Orthorhombic NiAl2F9 from first principles

The starting structure is that of AlF3 (Cmcm), with the Al on one of its sites replaced by Ni.

VASP relaxed the atoms and the lattice in PBE+U, with PBE PAW potentials (F, Al, Ni_pv), a 520 eV cutoff, Gaussian smearing of 0.05 eV, U = 6.2 eV on Ni d and 4×4×3 k-points along the computed cell's own vectors. r2SCAN was run once at that geometry, with no U, from the same starting spins. The spins are collinear and spin–orbit coupling is left out, so no moment has an orbital part. An atom's moment is the part within a sphere round it, so the atoms' moments needn't add up to the cell's. In a test, such moments on V to Ni lay typically 0.2 to 0.4 μB from measured ordered moments. In a test, a search of spin orders like the one below ended with antiparallel spins for three in four known antiferromagnets, and with parallel ones for seven in eight ferromagnets.

Computing times, on virtual CPUs of a shared server
Method | k-points | Work | Runs | Total CPU time
PBE+U (VASP) | 4×4×3 | 1 cell of 24 atoms, relaxed | 12 | 27 h
r2SCAN (VASP) | 4×4×3 | 1 cell of 24 atoms, fixed geometry | 1 | 2.5 h
A total includes any relaxation, mostly from another method's geometry, and further runs for band edges, spin states, other properties or references, whose cells and meshes can differ.

The PBE+U formation energy is against the pure elements, each relaxed by the same method but with no U on Ni. It includes the fitted corrections of Wang et al. (2021) that the Materials Project uses: −0.462 eV for each F and −2.541 eV for each Ni. In a test on known compounds, such values lay typically 0.05 eV per atom from measured enthalpies, and over 0.18 in one case of ten. It doesn't show whether the crystal is stable against other compounds.

Net spin moment of the 24-atom cell: PBE+U gives 0.00 μB, r2SCAN gives 0.00 μB
Formation energy: PBE+U gives −3.208 eV/atom
Volume: PBE+U gives 13.16 Å³ per atom

In PBE+U the state given has antiparallel spins that cancel, and a gap at the computed k-points. Its spins started with sizes of 3 μB on Ni. The crystal was first relaxed from a start with parallel spins, and one other pattern of signs was then tried at that geometry. That lay 40 meV per atom of Ni below the first state, so it was relaxed in its turn and is the one given. The first had parallel spins, with a net moment of 6.00 μB for this cell. An order that wasn't tried may lie lower. The relaxation kept the symmetry of the atoms and their starting spins. Any distortions of under 0.02 Å were then averaged out.

The crystal is orthorhombic (Cmcm). Its 24-atom cell in fractional coordinates:
a, b, c = 7.099, 7.099, 7.266 Å; α, β, γ = 90°, 90°, 120.36°
F 0.4644 0.0105 0.25
F 0.4635 0.5365 0.75
F 0.1998 0.414 0.4625
F 0.586 0.8002 0.4625
F 0.0105 0.4644 0.75
F 0.9895 0.5356 0.25
F 0.414 0.1998 0.5375
F 0.586 0.8002 0.0375
F 0.8002 0.586 0.9625
F 0.7833 0.2167 0.0208
F 0.5356 0.9895 0.75
F 0.7833 0.2167 0.4792
F 0.2167 0.7833 0.5208
F 0.8002 0.586 0.5375
F 0.2167 0.7833 0.9792
F 0.414 0.1998 0.9625
F 0.5365 0.4635 0.25
F 0.1998 0.414 0.0375
Al 0 0.5 0.5
Al 0.5 0 0
Al 0.5 0 0.5
Al 0 0.5 0
Ni 0.5 0.5 0.5
Ni 0.5 0.5 0

Spin moments in μB, in the same order of atoms:
PBE+U: 0.00 0.00 0.08 0.08 0.00 0.00 0.08 −0.08 −0.08 0.00 0.00 0.00 0.00 0.08 0.00 −0.08 0.00 −0.08 0.00 0.00 0.00 0.00 2.35 −2.35
r2SCAN: 0.00 0.00 0.10 0.10 0.00 0.00 0.10 −0.10 −0.10 0.00 0.00 0.00 0.00 0.10 0.00 −0.10 0.00 −0.10 0.00 0.00 0.00 0.00 2.21 −2.21